Relaxed structures: VTaO4

In VTaO4, one Ta atom in 6 was replaced by Zr or Hf. All runs used one cell of 36 atoms, in which the atoms and the lattice relaxed.

VTaO4 (I41md), spin-polarized, relaxed in r2SCAN:
{"group": "I4_1md", "cell": {"a": 6.613, "c": 6.057}, "sites": [["O", "8b", 0, 0.298, 0.9821], ["O", "8b", 0, 0.3019, 0.4941], ["Ta", "4a", 0, 0, 0.5004], ["V", "4a", 0, 0, 0.988]]}

VTaO4 (I41md), spin-polarized, relaxed in r2SCAN+rVV10:
{"group": "I4_1md", "cell": {"a": 6.597, "c": 6.044}, "sites": [["O", "8b", 0, 0.2976, 0.9825], ["O", "8b", 0, 0.3018, 0.4937], ["Ta", "4a", 0, 0, 0.5004], ["V", "4a", 0, 0, 0.988]]}

Zr substituting for Ta in VTaO4 (I41md), 1 in 6, spin-polarized, relaxed in r2SCAN:
36
Lattice="-6.5915 0 0 0 -6.6328 0 3.2958 3.3164 9.1087" pbc="T T T"
Ta 0 -3.316 -0.001
O 0 -4.654 1.4
O 0 -1.979 1.4
V 0 0 1.422
O -3.296 -5.309 1.465
Ta -3.296 -3.316 1.51
O -3.296 -1.324 1.465
O -4.623 -3.316 2.93
O -1.969 -3.316 2.93
O -5.258 0 2.902
O -1.334 0 2.902
V 0 -3.316 2.97
Ta -3.296 0 3.006
O 0 -4.576 4.527
V -3.296 -3.316 4.484
O 0 -2.056 4.527
O -3.296 -1.317 4.461
Zr 0 0 4.514
O -3.296 1.317 4.461
O -2.001 -3.316 6.041
O 2.001 -3.316 6.041
V -3.296 0 6.005
Ta 0 -3.316 6.064
O -1.387 0 6.121
O 1.387 0 6.121
O 0 -1.977 7.496
V 0 0 7.498
O 0 1.977 7.496
Ta -3.296 -3.316 7.585
O -3.296 -1.317 7.564
O -3.296 1.317 7.564
O -1.96 -3.316 8.997
V 0 -3.316 9.026
O 1.96 -3.316 8.997
O -1.297 0 9.064
O 1.297 0 9.064

Zr substituting for Ta in VTaO4 (I41md), 1 in 6, spin-polarized, relaxed in PBEsol:
36
Lattice="-6.598 0 0 0 -6.6347 0 3.299 3.3174 8.9479" pbc="T T T"
O -3.299 -5.308 1.42
O 0 -4.669 1.414
O 0 -1.966 1.414
O -3.299 -1.326 1.42
V 0 0 1.376
Ta -3.299 -3.317 1.488
O -5.261 0 2.818
O -1.337 0 2.818
O -4.644 -3.317 2.913
O -1.954 -3.317 2.913
V 0 -3.317 2.89
Ta -3.299 0 2.967
O 0 -4.575 4.42
V -3.299 -3.317 4.382
O 0 -2.06 4.42
O -3.299 -1.341 4.399
Zr 0 0 4.427
O -3.299 1.341 4.399
O -2.001 -3.317 5.916
O 2.001 -3.317 5.916
V -3.299 0 5.885
Ta 0 -3.317 5.956
O -1.369 0 6.019
O 1.369 0 6.019
Ta -3.299 -3.317 7.45
O 0 -1.972 7.398
O -3.299 -1.32 7.424
V 0 0 7.354
O -3.299 1.32 7.424
O 0 1.972 7.398
O -1.949 -3.317 8.864
V 0 -3.317 8.862
O 1.949 -3.317 8.864
Ta -3.299 0 8.942
O -1.304 0 8.9
O 1.304 0 8.9

Zr substituting for Ta in VTaO4 (I41md), 1 in 6, spin-polarized, relaxed in r2SCAN+rVV10:
36
Lattice="-6.5764 0 0 0 -6.6164 0 3.2882 3.3082 9.0926" pbc="T T T"
Ta 0 -3.308 0
O 0 -4.645 1.399
O 0 -1.971 1.399
V 0 0 1.418
O -3.288 -5.295 1.46
Ta -3.288 -3.308 1.509
O -3.288 -1.321 1.46
O -4.613 -3.308 2.928
O -1.963 -3.308 2.928
O -5.245 0 2.896
O -1.331 0 2.896
V 0 -3.308 2.963
Ta -3.288 0 2.998
O 0 -4.566 4.518
V -3.288 -3.308 4.476
O 0 -2.05 4.518
O -3.288 -1.315 4.456
Zr 0 0 4.506
O -3.288 1.315 4.456
O -1.996 -3.308 6.028
O 1.996 -3.308 6.028
V -3.288 0 5.99
Ta 0 -3.308 6.054
O -1.39 0 6.111
O 1.39 0 6.111
O 0 -1.969 7.485
O -3.288 -1.313 7.546
V 0 0 7.488
O -3.288 1.313 7.546
O 0 1.969 7.485
Ta -3.288 -3.308 7.572
O -1.954 -3.308 8.982
V 0 -3.308 9.009
O 1.954 -3.308 8.982
O -1.295 0 9.046
O 1.295 0 9.046

Hf substituting for Ta in VTaO4 (I41md), 1 in 6, spin-polarized, relaxed in r2SCAN:
36
Lattice="-6.5895 0 0 0 -6.6273 0 3.2948 3.3136 9.1013" pbc="T T T"
O 0 -4.651 1.401
O 0 -1.976 1.401
V 0 0 1.428
O -3.295 -5.306 1.465
Ta -3.295 -3.314 1.508
O -3.295 -1.321 1.465
O -4.622 -3.314 2.928
O -1.968 -3.314 2.928
O -5.261 0 2.919
O -1.329 0 2.919
V 0 -3.314 2.968
Ta -3.295 0 3.005
O 0 -4.58 4.523
V -3.295 -3.314 4.481
O 0 -2.048 4.523
O -3.295 -1.318 4.458
Hf 0 0 4.512
O -3.295 1.318 4.458
O -2 -3.314 6.037
O 2 -3.314 6.037
V -3.295 0 5.995
Ta 0 -3.314 6.052
O -1.383 0 6.096
O 1.383 0 6.096
O 0 -1.976 7.49
V 0 0 7.489
O 0 1.976 7.49
Ta -3.295 -3.314 7.58
O -3.295 -1.314 7.555
O -3.295 1.314 7.555
O -1.96 -3.314 8.993
V 0 -3.314 9.016
O 1.96 -3.314 8.993
O -1.298 0 9.056
O 1.298 0 9.056
Ta 3.295 0 9.1

Hf substituting for Ta in VTaO4 (I41md), 1 in 6, spin-polarized, relaxed in PBEsol:
36
Lattice="-6.597 0 0 0 -6.6298 0 3.2985 3.3149 8.9428" pbc="T T T"
O -3.298 -5.306 1.421
O 0 -4.666 1.414
O 0 -1.964 1.414
O -3.298 -1.324 1.421
V 0 0 1.378
Ta -3.299 -3.315 1.486
O -5.265 0 2.834
O -1.332 0 2.834
O -4.643 -3.315 2.911
O -1.954 -3.315 2.911
V 0 -3.315 2.888
Ta -3.298 0 2.965
O 0 -4.578 4.419
V -3.298 -3.315 4.379
O 0 -2.052 4.419
O -3.298 -1.341 4.397
Hf 0 0 4.423
O -3.298 1.341 4.397
O -2.001 -3.315 5.914
Ta 0 -3.315 5.947
O 2.001 -3.315 5.914
V -3.298 0 5.878
O -1.364 0 5.999
O 1.364 0 5.999
V 0 0 7.348
Ta -3.298 -3.315 7.446
O 0 -1.97 7.394
O -3.298 -1.318 7.417
O -3.298 1.318 7.417
O 0 1.97 7.394
O -1.949 -3.315 8.863
V 0 -3.315 8.853
O 1.949 -3.315 8.863
Ta -3.298 0 8.936
O -1.304 0 8.894
O 1.304 0 8.894

Hf substituting for Ta in VTaO4 (I41md), 1 in 6, spin-polarized, relaxed in r2SCAN+rVV10:
36
Lattice="-6.5741 0 0 0 -6.611 0 3.2871 3.3055 9.0854" pbc="T T T"
Ta 0 -3.305 0
O 0 -4.642 1.4
O 0 -1.969 1.4
V 0 0 1.424
O -3.287 -5.293 1.461
Ta -3.287 -3.305 1.507
O -3.287 -1.318 1.461
O -4.612 -3.305 2.925
O -1.962 -3.305 2.925
O -5.248 0 2.914
O -1.326 0 2.914
V 0 -3.305 2.962
Ta -3.287 0 2.997
O 0 -4.57 4.515
V -3.287 -3.305 4.473
O 0 -2.041 4.515
O -3.287 -1.315 4.453
Hf 0 0 4.504
O -3.287 1.315 4.453
O -1.995 -3.305 6.024
Ta 0 -3.305 6.043
O 1.995 -3.305 6.024
V -3.287 0 5.981
O -1.385 0 6.087
O 1.385 0 6.087
O 0 -1.968 7.479
O -3.287 -1.31 7.537
V 0 0 7.478
O -3.287 1.31 7.537
O 0 1.968 7.479
Ta -3.287 -3.305 7.567
O -1.954 -3.305 8.978
V 0 -3.305 8.999
O 1.954 -3.305 8.978
O -1.295 0 9.038
O 1.295 0 9.038
